Computed properties of In2Ga6Te3Se5 (P3m1)

The starting structure is that of GaSe (P6_3mc), with 1/4 of the Ga replaced by In and 3/8 of the Se replaced by Te in one ordered arrangement.

We optimised the atoms and lattice with plane-wave PBE+D3(BJ) in GPAW, keeping the symmetry. For comparison we relaxed it with the machine-learned potential PET-OMat-S+D3(BJ).

Computing times, on virtual CPUs of a shared server
Method | k-points | One run
PBE+D3(BJ) (GPAW) | 7×7×1 | 2.8 min on 4 CPUs
PET-OMat-S+D3(BJ) | n/a | under 1 s on 1 CPU
One run is the wall time to compute the 16-atom cell from scratch, at fixed geometry with those k-points, plus any analysis of its bands, orbitals and charges, which differs between methods.

The crystal is trigonal (P3m1). Its primitive cell in POSCAR format:
In2Ga6Te3Se5
1.0
3.9575 0 0
-1.9787 3.4273 0
0 0 32.7125
Ga Se In Te
6 5 2 3
Direct
0.3333 0.6667 0.215
0.6667 0.3333 0.7203
0 0 0.0324
0.3333 0.6667 0.2899
0.6667 0.3333 0.7952
0 0 0.9575
0.6667 0.3333 0.924
0 0 0.3234
0.3333 0.6667 0.5835
0 0 0.8288
0.3333 0.6667 0.4174
0 0 0.5428
0 0 0.4578
0 0 0.6796
0.6667 0.3333 0.0733
0 0 0.1742

Method | Formation energy (eV/atom) | Bulk modulus (GPa)
PBE+D3(BJ) | −0.431 | n/a
PET-OMat-S+D3(BJ) | −0.426 | 28

At 0 K, PET-OMat-S+D3(BJ) finds no imaginary vibration in a supercell of 64 atoms.